Computed properties of Ir2NiCuAl8 (C222)

This crystal was built from Ir2PtCuAl8 (C222; itself made from Al2Cu by substitution) by replacing Pt by Ni.

Structure relaxed by PBEsol in the program VASP. Relaxed separately: the machine-learned potential SevenNet-0.

Computing times, on virtual CPUs of a shared server
Method | k-points | One run
PBEsol (VASP) | 7×7×4 | 2.2 min on 2 CPUs
r2SCAN (VASP) | 7×7×4 | 2.9 min on 8 CPUs
SevenNet-0 | n/a | under 1 s on 1 CPU
One run is the wall time to compute the 12-atom cell from scratch, at fixed geometry with those k-points, plus any analysis of its bands, orbitals and charges, which differs between methods.

The density of states is a broadened average over interpolated bands, and can be 20% or more from the value at the Fermi level itself. The properties listed below are for a state with no moment on Ni. The k-mesh alone can make changes of about 3% in the density of states, so its trend here is hardly resolved.

Orthorhombic, C222 (No. 21), with a = 5.035 Å, b = 8.426 Å, c = 8.430 Å
Al 8l (0.241, 0.085, 0.255), 4k (1/4, 1/4, 0.582), 4k (1/4, 3/4, 0.087)
Cu 2b (0, 1/2, 0)
Ir 2a (0, 0, 0), 2c (0, 1/2, 1/2)
Ni 2d (0, 0, 1/2)

Property | PBEsol | SevenNet-0
Formation energy (eV/atom) | −0.495 | −0.582
Volume per atom (Å³) | 14.90 | 15.37
Bulk modulus (GPa) | n/a | 103
Density of states within 0.4 eV of E_F (states/eV per atom) | 0.43 | n/a

It has no band gap in PBEsol.

At 0 K, SevenNet-0 finds no imaginary vibration in a supercell of 48 atoms.